Relaxed structures: Pd2InAl

In Pd2InAl, every Al atom was replaced by Ga or Sn. Each began in the structure of Pd2InAl, and the atoms and the lattice relaxed within its symmetry.

Pd2InAl (P4/mmm), relaxed in N12 (VASP):
{"group": "P4/mmm", "cell": {"a": 3.069, "c": 6.711}, "sites": [["Al", "1d", 0.5, 0.5, 0.5], ["In", "1c", 0.5, 0.5, 0], ["Pd", "2g", 0, 0, 0.2833]]}

Pd2InAl (P4/mmm), relaxed in WC (GPAW):
{"group": "P4/mmm", "cell": {"a": 3.061, "c": 6.707}, "sites": [["Al", "1d", 0.5, 0.5, 0.5], ["In", "1c", 0.5, 0.5, 0], ["Pd", "2g", 0, 0, 0.282]]}

Pd2InAl (P4/mmm), relaxed in LAK (VASP):
{"group": "P4/mmm", "cell": {"a": 3.113, "c": 6.953}, "sites": [["Al", "1d", 0.5, 0.5, 0.5], ["In", "1c", 0.5, 0.5, 0], ["Pd", "2g", 0, 0, 0.2867]]}

Pd2InAl (P4/mmm), relaxed in HSE06 (our DFT code):
{"group": "P4/mmm", "cell": {"a": 3.061, "c": 6.763}, "sites": [["Al", "1d", 0.5, 0.5, 0.5], ["In", "1c", 0.5, 0.5, 0], ["Pd", "2g", 0, 0, 0.2836]]}

Pd2InAl (P4/mmm), relaxed in vdW-DF-cx (SIESTA):
{"group": "P4/mmm", "cell": {"a": 3.075, "c": 6.764}, "sites": [["Al", "1d", 0.5, 0.5, 0.5], ["In", "1c", 0.5, 0.5, 0], ["Pd", "2g", 0, 0, 0.2831]]}

Pd2InGa (P4/mmm), relaxed in PBEsol (our DFT code):
{"group": "P4/mmm", "cell": {"a": 3.08, "c": 6.644}, "sites": [["Ga", "1d", 0.5, 0.5, 0.5], ["In", "1c", 0.5, 0.5, 0], ["Pd", "2g", 0, 0, 0.2799]]}

Pd2InGa (P4/mmm), relaxed in N12 (VASP):
{"group": "P4/mmm", "cell": {"a": 3.102, "c": 6.629}, "sites": [["Ga", "1d", 0.5, 0.5, 0.5], ["In", "1c", 0.5, 0.5, 0], ["Pd", "2g", 0, 0, 0.2787]]}

Pd2InGa (P4/mmm), relaxed in WC (GPAW):
{"group": "P4/mmm", "cell": {"a": 3.086, "c": 6.658}, "sites": [["Ga", "1d", 0.5, 0.5, 0.5], ["In", "1c", 0.5, 0.5, 0], ["Pd", "2g", 0, 0, 0.2795]]}

Pd2InGa (P4/mmm), relaxed in LAK (VASP):
{"group": "P4/mmm", "cell": {"a": 3.152, "c": 6.919}, "sites": [["Ga", "1d", 0.5, 0.5, 0.5], ["In", "1c", 0.5, 0.5, 0], ["Pd", "2g", 0, 0, 0.2824]]}

Pd2InGa (P4/mmm), relaxed in vdW-DF-cx (SIESTA):
{"group": "P4/mmm", "cell": {"a": 3.115, "c": 6.692}, "sites": [["Ga", "1d", 0.5, 0.5, 0.5], ["In", "1c", 0.5, 0.5, 0], ["Pd", "2g", 0, 0, 0.2789]]}

Pd2InSn (P4/mmm), relaxed in r2SCAN (our DFT code):
{"group": "P4/mmm", "cell": {"a": 3.308, "c": 6.562}, "sites": [["In", "1c", 0.5, 0.5, 0], ["Pd", "2g", 0, 0, 0.2431], ["Sn", "1d", 0.5, 0.5, 0.5]]}

Pd2InSn (P4/mmm), relaxed in PBEsol (our DFT code):
{"group": "P4/mmm", "cell": {"a": 3.286, "c": 6.519}, "sites": [["In", "1c", 0.5, 0.5, 0], ["Pd", "2g", 0, 0, 0.244], ["Sn", "1d", 0.5, 0.5, 0.5]]}

Pd2InSn (P4/mmm), relaxed in N12 (VASP):
{"group": "P4/mmm", "cell": {"a": 3.296, "c": 6.546}, "sites": [["In", "1c", 0.5, 0.5, 0], ["Pd", "2g", 0, 0, 0.246], ["Sn", "1d", 0.5, 0.5, 0.5]]}

Pd2InSn (P4/mmm), relaxed in WC (GPAW):
{"group": "P4/mmm", "cell": {"a": 3.288, "c": 6.546}, "sites": [["In", "1c", 0.5, 0.5, 0], ["Pd", "2g", 0, 0, 0.2433], ["Sn", "1d", 0.5, 0.5, 0.5]]}

Pd2InSn (P4/mmm), relaxed in LAK (VASP):
{"group": "P4/mmm", "cell": {"a": 3.392, "c": 6.734}, "sites": [["In", "1c", 0.5, 0.5, 0], ["Pd", "2g", 0, 0, 0.2418], ["Sn", "1d", 0.5, 0.5, 0.5]]}

Pd2InSn (P4/mmm), relaxed in HSE06 (our DFT code):
{"group": "P4/mmm", "cell": {"a": 3.307, "c": 6.559}, "sites": [["In", "1c", 0.5, 0.5, 0], ["Pd", "2g", 0, 0, 0.2427], ["Sn", "1d", 0.5, 0.5, 0.5]]}

Pd2InSn (P4/mmm), relaxed in vdW-DF-cx (SIESTA):
{"group": "P4/mmm", "cell": {"a": 3.317, "c": 6.591}, "sites": [["In", "1c", 0.5, 0.5, 0], ["Pd", "2g", 0, 0, 0.2426], ["Sn", "1d", 0.5, 0.5, 0.5]]}

Pd2InSn (P4/mmm), held on the lattice of Pd2InAl, relaxed in r2SCAN (our DFT code):
{"group": "P4/mmm", "cell": {"a": 3.068, "c": 6.73}, "sites": [["In", "1c", 0.5, 0.5, 0], ["Pd", "2g", 0, 0, 0.2484], ["Sn", "1d", 0.5, 0.5, 0.5]]}

Pd2InSn (P4/mmm), held on the lattice of Pd2InAl, relaxed in PBEsol (our DFT code):
{"group": "P4/mmm", "cell": {"a": 3.054, "c": 6.696}, "sites": [["In", "1c", 0.5, 0.5, 0], ["Pd", "2g", 0, 0, 0.2483], ["Sn", "1d", 0.5, 0.5, 0.5]]}

Pd2InSn (P4/mmm), held on the lattice of Pd2InAl, relaxed in N12 (VASP):
{"group": "P4/mmm", "cell": {"a": 3.068, "c": 6.712}, "sites": [["In", "1c", 0.5, 0.5, 0], ["Pd", "2g", 0, 0, 0.2484], ["Sn", "1d", 0.5, 0.5, 0.5]]}

Pd2InSn (P4/mmm), held on the lattice of Pd2InAl, relaxed in WC (GPAW):
{"group": "P4/mmm", "cell": {"a": 3.061, "c": 6.707}, "sites": [["In", "1c", 0.5, 0.5, 0], ["Pd", "2g", 0, 0, 0.248], ["Sn", "1d", 0.5, 0.5, 0.5]]}

Pd2InSn (P4/mmm), held on the lattice of Pd2InAl, relaxed in LAK (VASP):
{"group": "P4/mmm", "cell": {"a": 3.113, "c": 6.957}, "sites": [["In", "1c", 0.5, 0.5, 0], ["Pd", "2g", 0, 0, 0.2487], ["Sn", "1d", 0.5, 0.5, 0.5]]}

Pd2InSn (P4/mmm), held on the lattice of Pd2InAl, relaxed in HSE06 (our DFT code):
{"group": "P4/mmm", "cell": {"a": 3.061, "c": 6.764}, "sites": [["In", "1c", 0.5, 0.5, 0], ["Pd", "2g", 0, 0, 0.2487], ["Sn", "1d", 0.5, 0.5, 0.5]]}

Pd2InSn (P4/mmm), held on the lattice of Pd2InAl, relaxed in vdW-DF-cx (SIESTA):
{"group": "P4/mmm", "cell": {"a": 3.075, "c": 6.762}, "sites": [["In", "1c", 0.5, 0.5, 0], ["Pd", "2g", 0, 0, 0.2467], ["Sn", "1d", 0.5, 0.5, 0.5]]}
